Relaxed structures: CuAlTe2

In CuAlTe2, a fraction x of the Al atoms was replaced by Ga. Every composition used one cell of 8 atoms with 2 of these sites, and the atoms and the lattice relaxed.

CuAlTe2 (I-42d), relaxed in PBEsol+U (our DFT code):
{"group": "I-42d", "cell": {"a": 6.019, "c": 11.95}, "sites": [["Al", "4b", 0, 0, 0.5], ["Cu", "4a", 0, 0, 0], ["Te", "8d", 0.2411, 0.75, 0.125]]}

CuAlTe2 (I-42d), relaxed in r2SCAN-L (VASP):
{"group": "I-42d", "cell": {"a": 6.052, "c": 12.006}, "sites": [["Al", "4b", 0, 0, 0.5], ["Cu", "4a", 0, 0, 0], ["Te", "8d", 0.2436, 0.75, 0.125]]}

Cu2AlGaTe4 (I-4), relaxed in PBEsol+U (our DFT code):
{"group": "I-4", "cell": {"a": 6.012, "c": 11.951}, "sites": [["Al", "2b", 0, 0, 0.5], ["Cu", "2a", 0, 0, 0], ["Cu", "2c", 0, 0.5, 0.25], ["Ga", "2d", 0, 0.5, 0.75], ["Te", "8g", 0.2401, 0.75, 0.1248]]}

Cu2AlGaTe4 (I-4), relaxed in r2SCAN+D3(BJ) (our DFT code):
{"group": "I-4", "cell": {"a": 6.001, "c": 11.941}, "sites": [["Al", "2b", 0, 0, 0.5], ["Cu", "2a", 0, 0, 0], ["Cu", "2c", 0, 0.5, 0.25], ["Ga", "2d", 0, 0.5, 0.75], ["Te", "8g", 0.2398, 0.7496, 0.1247]]}

Cu2AlGaTe4 (I-4), relaxed in r2SCAN-L (VASP):
{"group": "I-4", "cell": {"a": 6.049, "c": 12.018}, "sites": [["Al", "2b", 0, 0, 0.5], ["Cu", "2a", 0, 0, 0], ["Cu", "2c", 0, 0.5, 0.25], ["Ga", "2d", 0, 0.5, 0.75], ["Te", "8g", 0.2413, 0.7488, 0.1243]]}
